Relaxed structures: ThSiO4

In ThSiO4, one Th atom in 8 was replaced by Y or La. All runs used one cell of 48 atoms, in which the atoms and the lattice relaxed.

Y substituting for Th in ThSiO4 (I41/amd), 1 in 8, relaxed in r2SCAN:
{"group": "I-42m", "cell": {"a": 10.068, "c": 12.65}, "sites": [["O", "8i", 0.0877, 0.0877, 0.1654], ["O", "8i", 0.0881, 0.0881, 0.6677], ["O", "8i", 0.1598, 0.1598, 0.9571], ["O", "8i", 0.1629, 0.1629, 0.4572], ["O", "16j", 0.088, 0.4117, 0.5825], ["O", "16j", 0.1614, 0.338, 0.7921], ["Si", "4c", 0, 0.5, 0], ["Si", "4e", 0, 0, 0.2481], ["Si", "8i", 0.2477, 0.2477, 0.875], ["Th", "2b", 0, 0, 0.5], ["Th", "4d", 0, 0.5, 0.25], ["Th", "8i", 0.2467, 0.2467, 0.1234], ["Y", "2a", 0, 0, 0]]}

Y substituting for Th in ThSiO4 (I41/amd), 1 in 8, relaxed in PBEsol:
{"group": "I-42m", "cell": {"a": 10.038, "c": 12.597}, "sites": [["O", "8i", 0.0882, 0.0882, 0.1645], ["O", "8i", 0.0886, 0.0886, 0.6668], ["O", "8i", 0.1593, 0.1593, 0.9581], ["O", "8i", 0.1624, 0.1624, 0.4581], ["O", "16j", 0.0885, 0.4113, 0.5834], ["O", "16j", 0.161, 0.3385, 0.7911], ["Si", "4c", 0, 0.5, 0], ["Si", "4e", 0, 0, 0.2481], ["Si", "8i", 0.2477, 0.2477, 0.8751], ["Th", "2b", 0, 0, 0.5], ["Th", "4d", 0, 0.5, 0.25], ["Th", "8i", 0.2469, 0.2469, 0.1235], ["Y", "2a", 0, 0, 0]]}

La substituting for Th in ThSiO4 (I41/amd), 1 in 8, relaxed in r2SCAN:
{"group": "I-42m", "cell": {"a": 10.122, "c": 12.705}, "sites": [["La", "2a", 0, 0, 0], ["O", "8i", 0.0883, 0.0883, 0.6663], ["O", "8i", 0.0894, 0.0894, 0.1714], ["O", "8i", 0.16, 0.16, 0.4559], ["O", "8i", 0.1661, 0.1661, 0.9574], ["O", "16j", 0.0876, 0.412, 0.5826], ["O", "16j", 0.1607, 0.337, 0.2912], ["Si", "4c", 0, 0.5, 0], ["Si", "4e", 0, 0, 0.251], ["Si", "8i", 0.2482, 0.2482, 0.3735], ["Th", "2b", 0, 0, 0.5], ["Th", "4d", 0, 0.5, 0.25], ["Th", "8i", 0.2484, 0.2484, 0.1235]]}

La substituting for Th in ThSiO4 (I41/amd), 1 in 8, relaxed in PBEsol:
{"group": "I-42m", "cell": {"a": 10.09, "c": 12.649}, "sites": [["La", "2a", 0, 0, 0], ["O", "8i", 0.0888, 0.0888, 0.6655], ["O", "8i", 0.0899, 0.0899, 0.1704], ["O", "8i", 0.1596, 0.1596, 0.457], ["O", "8i", 0.1655, 0.1655, 0.9584], ["O", "16j", 0.088, 0.4115, 0.5835], ["O", "16j", 0.1603, 0.3376, 0.2904], ["Si", "4c", 0, 0.5, 0], ["Si", "4e", 0, 0, 0.2508], ["Si", "8i", 0.2483, 0.2483, 0.3737], ["Th", "2b", 0, 0, 0.5], ["Th", "4d", 0, 0.5, 0.25], ["Th", "8i", 0.2484, 0.2484, 0.1236]]}
